Relaxed structures: NbC

Films of NbC with (001) faces were cut to different thicknesses. Each has the bulk's composition, and bare surfaces. The in-plane lattice was held at the bulk's, and all atoms relaxed.

The (001) surface of NbC (Fm-3m), 4.5 Å film, relaxed in PBE (VASP):
4
Lattice="3.1698 0 0 0 3.1698 0 0 0 15.2382" pbc="T T F"
C 0 0 6.494
Nb 1.585 1.585 6.606
Nb 0 0 8.632
C 1.585 1.585 8.744

The (001) surface of NbC (Fm-3m), 9.0 Å film, relaxed in PBE (VASP):
8
Lattice="3.1698 0 0 0 3.1698 0 0 0 19.7145" pbc="T T F"
C 0 0 6.458
Nb 1.585 1.585 6.633
C 1.585 1.585 8.681
Nb 0 0 8.802
Nb 1.585 1.585 10.913
C 0 0 11.034
Nb 0 0 13.081
C 1.585 1.585 13.257

The (001) surface of NbC (Fm-3m), 13.4 Å film, relaxed in PBE (VASP):
12
Lattice="3.1698 0 0 0 3.1698 0 0 0 24.1908" pbc="T T F"
C 0 0 6.443
Nb 1.585 1.585 6.63
C 1.585 1.585 8.704
Nb 0 0 8.77
Nb 1.585 1.585 10.948
C 0 0 11
Nb 0 0 13.243
C 1.585 1.585 13.191
Nb 1.585 1.585 15.42
C 0 0 15.487
Nb 0 0 17.561
C 1.585 1.585 17.748

The (001) surface of NbC (Fm-3m), 17.9 Å film, relaxed in PBE (VASP):
16
Lattice="3.1698 0 0 0 3.1698 0 0 0 28.6671" pbc="T T F"
C 0 0 6.427
Nb 1.585 1.585 6.609
Nb 0 0 8.74
C 1.585 1.585 8.703
C 0 0 10.973
Nb 1.585 1.585 10.957
Nb 0 0 13.234
C 1.585 1.585 13.192
Nb 1.585 1.585 15.433
C 0 0 15.475
Nb 0 0 17.71
C 1.585 1.585 17.694
Nb 1.585 1.585 19.927
C 0 0 19.964
Nb 0 0 22.058
C 1.585 1.585 22.24
